Relaxed structures: TaW7

A uniaxial stress strained TaW7 along [100]. Positive strain is tensile. Indices refer to the conventional cell of the ordered crystal (C2/m). On the cubic axes of the simpler crystal in which W and Ta aren't told apart, [100] is of the type <111>. The atoms and the rest of the lattice relaxed, so that the only stress is the imposed one.

TaW7 (C2/m), -1.6% uniaxial strain along [100], relaxed in r2SCAN:
{"group": "C2/m", "cell": {"a": 5.422, "b": 9.047, "c": 5.3, "beta": 99.78}, "sites": [["Ta", "2a", 0, 0, 0], ["W", "2b", 0, 0.5, 0], ["W", "4i", 0.2499, 0.5, 0.4977], ["W", "8j", 0.126, 0.2516, 0.7493]]}

TaW7 (C2/m), -1.6% uniaxial strain along [100], relaxed in PBEsol:
{"group": "C2/m", "cell": {"a": 5.396, "b": 9.009, "c": 5.273, "beta": 99.79}, "sites": [["Ta", "2a", 0, 0, 0], ["W", "2b", 0, 0.5, 0], ["W", "4i", 0.2499, 0.5, 0.498], ["W", "8j", 0.1258, 0.2514, 0.7493]]}

TaW7 (C2/m), -1.6% uniaxial strain along [100], relaxed in HSE06:
{"group": "C2/m", "cell": {"a": 5.401, "b": 9.046, "c": 5.294, "beta": 99.84}, "sites": [["Ta", "2a", 0, 0, 0], ["W", "2b", 0, 0.5, 0], ["W", "4i", 0.2499, 0.5, 0.4975], ["W", "8j", 0.1262, 0.2517, 0.7493]]}

TaW7 (C2/m), -0.8% uniaxial strain along [100], relaxed in r2SCAN:
{"group": "C2/m", "cell": {"a": 5.466, "b": 9.025, "c": 5.288, "beta": 99.88}, "sites": [["Ta", "2a", 0, 0, 0], ["W", "2b", 0, 0.5, 0], ["W", "4i", 0.25, 0.5, 0.4976], ["W", "8j", 0.126, 0.2516, 0.7492]]}

TaW7 (C2/m), -0.8% uniaxial strain along [100], relaxed in PBEsol:
{"group": "C2/m", "cell": {"a": 5.44, "b": 8.987, "c": 5.262, "beta": 99.89}, "sites": [["Ta", "2a", 0, 0, 0], ["W", "2b", 0, 0.5, 0], ["W", "4i", 0.2499, 0.5, 0.4979], ["W", "8j", 0.1258, 0.2514, 0.7493]]}

TaW7 (C2/m), -0.8% uniaxial strain along [100], relaxed in HSE06:
{"group": "C2/m", "cell": {"a": 5.445, "b": 9.025, "c": 5.283, "beta": 99.95}, "sites": [["Ta", "2a", 0, 0, 0], ["W", "2b", 0, 0.5, 0], ["W", "4i", 0.2499, 0.5, 0.4974], ["W", "8j", 0.1262, 0.2517, 0.7493]]}

TaW7 (C2/m), +0.8% uniaxial strain along [100], relaxed in r2SCAN:
{"group": "C2/m", "cell": {"a": 5.554, "b": 8.983, "c": 5.265, "beta": 100.07}, "sites": [["Ta", "2a", 0, 0, 0], ["W", "2b", 0, 0.5, 0], ["W", "4i", 0.2499, 0, 0.5026], ["W", "8j", 0.126, 0.2517, 0.7492]]}

TaW7 (C2/m), +0.8% uniaxial strain along [100], relaxed in PBEsol:
{"group": "C2/m", "cell": {"a": 5.528, "b": 8.941, "c": 5.239, "beta": 100.1}, "sites": [["Ta", "2a", 0, 0, 0], ["W", "2b", 0, 0.5, 0], ["W", "4i", 0.25, 0, 0.5023], ["W", "8j", 0.1258, 0.2515, 0.7492]]}

TaW7 (C2/m), +0.8% uniaxial strain along [100], relaxed in HSE06:
{"group": "C2/m", "cell": {"a": 5.533, "b": 8.974, "c": 5.261, "beta": 100.15}, "sites": [["Ta", "2a", 0, 0, 0], ["W", "2b", 0, 0.5, 0], ["W", "4i", 0.2499, 0.5, 0.4972], ["W", "8j", 0.1262, 0.2518, 0.7493]]}

TaW7 (C2/m), +1.6% uniaxial strain along [100], relaxed in r2SCAN:
{"group": "C2/m", "cell": {"a": 5.598, "b": 8.962, "c": 5.254, "beta": 100.17}, "sites": [["Ta", "2a", 0, 0, 0], ["W", "2b", 0, 0.5, 0], ["W", "4i", 0.2499, 0, 0.5027], ["W", "8j", 0.126, 0.2518, 0.7492]]}

TaW7 (C2/m), +1.6% uniaxial strain along [100], relaxed in PBEsol:
{"group": "C2/m", "cell": {"a": 5.571, "b": 8.918, "c": 5.229, "beta": 100.19}, "sites": [["Ta", "2a", 0, 0, 0], ["W", "2b", 0, 0.5, 0], ["W", "4i", 0.25, 0, 0.5024], ["W", "8j", 0.1258, 0.2516, 0.7492]]}

TaW7 (C2/m), +1.6% uniaxial strain along [100], relaxed in HSE06:
{"group": "C2/m", "cell": {"a": 5.577, "b": 8.947, "c": 5.25, "beta": 100.27}, "sites": [["Ta", "2a", 0, 0, 0], ["W", "2b", 0, 0.5, 0], ["W", "4i", 0.2499, 0.5, 0.4971], ["W", "8j", 0.1262, 0.2519, 0.7493]]}

TaW7 (C2/m), +1.6% uniaxial strain along [100], other dimensions held, relaxed in r2SCAN:
{"group": "C2/m", "cell": {"a": 5.598, "b": 9.004, "c": 5.279, "beta": 100.13}, "sites": [["Ta", "2a", 0, 0, 0], ["W", "2b", 0, 0.5, 0], ["W", "4i", 0.2499, 0, 0.5027], ["W", "8j", 0.1261, 0.2518, 0.7492]]}

TaW7 (C2/m), +1.6% uniaxial strain along [100], other dimensions held, relaxed in PBEsol:
{"group": "C2/m", "cell": {"a": 5.571, "b": 8.964, "c": 5.253, "beta": 100.15}, "sites": [["Ta", "2a", 0, 0, 0], ["W", "2b", 0, 0.5, 0], ["W", "4i", 0.25, 0, 0.5024], ["W", "8j", 0.1258, 0.2516, 0.7492]]}

TaW7 (C2/m), +1.6% uniaxial strain along [100], other dimensions held, relaxed in HSE06:
{"group": "C2/m", "cell": {"a": 5.577, "b": 9.001, "c": 5.274, "beta": 100.2}, "sites": [["Ta", "2a", 0, 0, 0], ["W", "2b", 0, 0.5, 0], ["W", "4i", 0.2499, 0.5, 0.4971], ["W", "8j", 0.1263, 0.2519, 0.7493]]}
